Relaxed structures: VN

Films of VN with (11-20) faces were cut to different thicknesses. Each has the bulk's composition, and bare surfaces. The in-plane lattice was held at the bulk's, and all atoms relaxed.

VN (P63/mmc), relaxed in PBE (VASP):
{"group": "P6_3/mmc", "cell": {"a": 2.751, "c": 10.592}, "sites": [["N", "4f", "1/3", "2/3", 0.1262], ["V", "2a", 0, 0, 0], ["V", "2b", 0, 0, 0.25]]}

The (11-20) surface of VN (P63/mmc), 4.1 Å film, relaxed in PBE (VASP):
24
Lattice="10.5917 0 0 0 4.7646 0 0 0 15.751" pbc="T T F"
N 6.534 0.897 6.522
N 9.354 0.897 6.522
N 1.238 3.868 6.522
N 4.058 3.868 6.522
V 7.944 2.135 6.664
V 0 2.382 6.665
V 5.296 2.382 6.665
V 2.648 2.629 6.664
V 0 0 7.875
V 5.296 0 7.875
V 7.944 0.03 7.875
N 1.319 1.566 7.875
N 3.976 1.566 7.875
N 6.615 3.198 7.875
N 9.272 3.198 7.875
V 2.648 4.734 7.875
V 7.944 2.135 9.087
V 0 2.382 9.086
V 5.296 2.382 9.086
V 2.648 2.629 9.087
N 6.534 0.897 9.229
N 9.354 0.897 9.229
N 1.238 3.868 9.229
N 4.058 3.868 9.229

The (11-20) surface of VN (P63/mmc), 5.5 Å film, relaxed in PBE (VASP):
32
Lattice="10.5917 0 0 0 4.7646 0 0 0 17.1265" pbc="T T F"
N 6.563 0.919 6.568
N 9.325 0.919 6.568
N 1.267 3.845 6.568
N 4.029 3.845 6.568
V 7.944 2.207 6.679
V 2.648 2.558 6.679
V 0 2.382 6.757
V 5.296 2.382 6.757
V 0 0 7.744
V 5.296 0 7.744
V 7.944 0.002 7.82
N 1.344 1.549 7.832
N 3.951 1.549 7.832
N 6.64 3.216 7.832
N 9.247 3.216 7.832
V 2.648 4.763 7.82
N 6.64 0.833 9.295
N 9.247 0.833 9.295
V 2.648 2.381 9.306
V 7.944 2.384 9.306
N 1.344 3.931 9.295
N 3.951 3.931 9.295
V 0 2.382 9.382
V 5.296 2.382 9.382
V 0 0 10.369
V 5.296 0 10.369
V 2.648 0.176 10.447
V 7.944 4.589 10.447
N 1.267 1.463 10.558
N 4.029 1.463 10.558
N 6.563 3.302 10.558
N 9.325 3.302 10.558

The (11-20) surface of VN (P63/mmc), 6.9 Å film, relaxed in PBE (VASP):
40
Lattice="10.5917 0 0 0 4.7646 0 0 0 18.502" pbc="T T F"
N 6.569 0.91 6.547
N 9.318 0.91 6.547
N 1.273 3.854 6.547
N 4.022 3.854 6.547
V 7.944 2.206 6.632
V 2.648 2.558 6.632
V 0 2.382 6.705
V 5.296 2.382 6.705
V 0 0 7.708
V 5.296 0 7.708
N 1.328 1.56 7.845
N 3.968 1.56 7.845
N 6.624 3.204 7.845
N 9.264 3.204 7.845
V 7.944 0.037 7.866
V 2.648 4.727 7.866
N 6.624 0.795 9.251
N 9.263 0.795 9.251
V 0 2.382 9.251
V 2.648 2.405 9.251
V 5.296 2.382 9.251
V 7.944 2.36 9.251
N 1.328 3.97 9.251
N 3.968 3.97 9.251
V 7.944 0.037 10.636
V 2.648 4.727 10.636
N 1.328 1.56 10.657
N 3.968 1.56 10.657
N 6.624 3.204 10.657
N 9.264 3.204 10.657
V 0 0 10.794
V 5.296 0 10.794
V 0 2.382 11.797
V 5.296 2.382 11.797
V 7.944 2.206 11.87
V 2.648 2.558 11.87
N 6.569 0.91 11.955
N 9.318 0.91 11.955
N 1.273 3.854 11.955
N 4.022 3.854 11.955
